Trigonal KMgAsCl6 from first principles

KMgAsCl6 was derived from KMgSbCl6 (P312) by replacing Sb by As.

Method
Our DFT code relaxed the cell in r2SCAN, with our DFT code's soft PAW datasets, plane waves to 500 eV, Gaussian smearing of 0.02 eV. That geometry also served for the hybrid HSE06 (VASP). A copy was also relaxed with PBEsol (our DFT code) and the machine-learned potential PET-MAD-S 1.6.

Computing times, on virtual CPUs of a shared AMD EPYC server
Method | k-points | One run
r2SCAN (our DFT code) | 4×4×4 | 31 s on 1 CPU
PBEsol (our DFT code) | 4×4×4 | 23 s on 1 CPU
LMBJ (VASP) | 4×4×4 | not given
B3PW91 (VASP) | 3×3×2 | not given
HSE06 (VASP) | 3×3×2 | not given
HSE06+BSE (VASP) | 4×4×4 | not given
PET-MAD-S 1.6 | n/a | under 1 s on 1 CPU
One run is the wall time to compute the 9-atom cell from scratch, at fixed geometry with those k-points, plus any analysis of its bands, orbitals and charges, which differs between methods. The time of a method with +BSE in its name includes its semilocal bands and screening, but not the run whose gap it borrows.

Properties
Band gap (eV): r2SCAN gives 3.85, HSE06 gives 4.51, PBEsol gives 3.56
Formation energy (eV/atom): r2SCAN gives −1.566, PBEsol gives −1.433, PET-MAD-S 1.6 gives −1.581
Volume per atom (Å³): r2SCAN gives 28.09, PBEsol gives 27.74, PET-MAD-S 1.6 gives 28.13
Mean static permittivity: r2SCAN gives 11.4, PBEsol gives 9.9
Bulk modulus (GPa): PBEsol gives 18, PET-MAD-S 1.6 gives 19
Harmonic-mean electron mass (m_e): r2SCAN gives 1.536, PBEsol gives 1.434
Mean electronic permittivity: r2SCAN gives 3.04, PBEsol gives 3.20

In r2SCAN the gap is nearly direct; the valence edge is mainly Cl p; the conduction edge is mainly As p and Cl p. Excitons were added by the Bethe-Salpeter equation (HSE06+BSE, in VASP), on PBEsol bands moved rigidly to the gap of HSE06. In tests, such excitons' binding energies lay up to 35% above those of published calculations. The ions are held still. In a polar crystal their screening weakens the real binding, at times severalfold if it is well under 1 eV. The equation's k-mesh and limited bands can put its refractive index 5% off, or 10% near the absorption edge. HSE06's gap is often 1 to 3 eV too narrow in a wide-gap crystal, and about 1 eV in a thin film, which puts the excitons too low by as much, and an index up to 15% too high. In HSE06+BSE, the lowest direct exciton's binding energy is 1.10 eV, the lowest bright exciton's energy is 3.42 eV and the mean refractive index at 589 nm is 2.09. The binding energy counts from the smallest direct gap, and that exciton is bright.

Stability
At 0 K, r2SCAN finds no imaginary vibration at the zone centre.

Structure
The crystal is trigonal, P312 (No. 149), with a = 6.493 Å, c = 6.926 Å. Its sites are Mg 1d (1/3, 2/3, 1/2); Cl 6l (0.0005, 0.3685, 0.294); K 1a (0, 0, 0); As 1f (2/3, 1/3, 1/2). K has 6 Cl at 3.14 Å; Mg has 6 Cl at 2.51 Å; As has 6 Cl at 2.51 Å.